Relaxed structures: ZnSe

Biaxial strain was applied to ZnSe in the (0001) plane. Positive strain is tensile. The atoms and the rest of the lattice relaxed, so that the only stress is the imposed one.

ZnSe (P63mc), relaxed in PBE (SIESTA):
{"group": "P6_3mc", "cell": {"a": 4.093, "c": 6.693}, "sites": [["Se", "2b", "1/3", "2/3", 0.3778], ["Zn", "2b", "1/3", "2/3", 0.0025]]}

ZnSe (P63mc), -1.5% biaxial strain in the (0001) plane, relaxed in PBEsol (VASP):
{"group": "P6_3mc", "cell": {"a": 3.92, "c": 6.601}, "sites": [["Se", "2b", "1/3", "2/3", 0.3749], ["Zn", "2b", "1/3", "2/3", 0.0054]]}

ZnSe (P63mc), -1.5% biaxial strain in the (0001) plane, relaxed in MS2 (GPAW):
{"group": "P6_3mc", "cell": {"a": 3.93, "c": 6.615}, "sites": [["Se", "2b", "1/3", "2/3", 0.3749], ["Zn", "2b", "1/3", "2/3", 0.0054]]}

ZnSe (P63mc), -1.5% biaxial strain in the (0001) plane, relaxed in PBE (SIESTA):
{"group": "P6_3mc", "cell": {"a": 4.032, "c": 6.759}, "sites": [["Se", "2b", "1/3", "2/3", 0.3755], ["Zn", "2b", "1/3", "2/3", 0.0048]]}

ZnSe (P63mc), -0.75% biaxial strain in the (0001) plane, relaxed in PBEsol (VASP):
{"group": "P6_3mc", "cell": {"a": 3.95, "c": 6.57}, "sites": [["Se", "2b", "1/3", "2/3", 0.376], ["Zn", "2b", "1/3", "2/3", 0.0043]]}

ZnSe (P63mc), -0.75% biaxial strain in the (0001) plane, relaxed in MS2 (GPAW):
{"group": "P6_3mc", "cell": {"a": 3.96, "c": 6.584}, "sites": [["Se", "2b", "1/3", "2/3", 0.376], ["Zn", "2b", "1/3", "2/3", 0.0043]]}

ZnSe (P63mc), -0.75% biaxial strain in the (0001) plane, relaxed in PBE (SIESTA):
{"group": "P6_3mc", "cell": {"a": 4.062, "c": 6.728}, "sites": [["Se", "2b", "1/3", "2/3", 0.3766], ["Zn", "2b", "1/3", "2/3", 0.0037]]}

ZnSe (P63mc), +0.75% biaxial strain in the (0001) plane, relaxed in PBEsol (VASP):
{"group": "P6_3mc", "cell": {"a": 4.009, "c": 6.51}, "sites": [["Se", "2b", "1/3", "2/3", 0.3782], ["Zn", "2b", "1/3", "2/3", 0.0021]]}

ZnSe (P63mc), +0.75% biaxial strain in the (0001) plane, relaxed in MS2 (GPAW):
{"group": "P6_3mc", "cell": {"a": 4.019, "c": 6.525}, "sites": [["Se", "2b", "1/3", "2/3", 0.3782], ["Zn", "2b", "1/3", "2/3", 0.0021]]}

ZnSe (P63mc), +0.75% biaxial strain in the (0001) plane, relaxed in PBE (SIESTA):
{"group": "P6_3mc", "cell": {"a": 4.124, "c": 6.66}, "sites": [["Se", "2b", "1/3", "2/3", 0.3789], ["Zn", "2b", "1/3", "2/3", 0.0014]]}

ZnSe (P63mc), +1.5% biaxial strain in the (0001) plane, relaxed in PBEsol (VASP):
{"group": "P6_3mc", "cell": {"a": 4.039, "c": 6.481}, "sites": [["Se", "2b", "1/3", "2/3", 0.3792], ["Zn", "2b", "1/3", "2/3", 0.0011]]}

ZnSe (P63mc), +1.5% biaxial strain in the (0001) plane, relaxed in MS2 (GPAW):
{"group": "P6_3mc", "cell": {"a": 4.049, "c": 6.497}, "sites": [["Se", "2b", "1/3", "2/3", 0.3792], ["Zn", "2b", "1/3", "2/3", 0.0011]]}

ZnSe (P63mc), +1.5% biaxial strain in the (0001) plane, relaxed in PBE (SIESTA):
{"group": "P6_3mc", "cell": {"a": 4.154, "c": 6.625}, "sites": [["Se", "2b", "1/3", "2/3", 0.3801], ["Zn", "2b", "1/3", "2/3", 0.0002]]}

ZnSe (P63mc), +1.5% biaxial strain in the (0001) plane, other dimensions held, relaxed in PBEsol (VASP):
{"group": "P6_3mc", "cell": {"a": 4.039, "c": 6.54}, "sites": [["Se", "2b", "1/3", "2/3", 0.3784], ["Zn", "2b", "1/3", "2/3", 0.0019]]}

ZnSe (P63mc), +1.5% biaxial strain in the (0001) plane, other dimensions held, relaxed in MS2 (GPAW):
{"group": "P6_3mc", "cell": {"a": 4.049, "c": 6.554}, "sites": [["Se", "2b", "1/3", "2/3", 0.3785], ["Zn", "2b", "1/3", "2/3", 0.0019]]}

ZnSe (P63mc), +1.5% biaxial strain in the (0001) plane, other dimensions held, relaxed in PBE (SIESTA):
{"group": "P6_3mc", "cell": {"a": 4.154, "c": 6.693}, "sites": [["Se", "2b", "1/3", "2/3", 0.379], ["Zn", "2b", "1/3", "2/3", 0.0013]]}
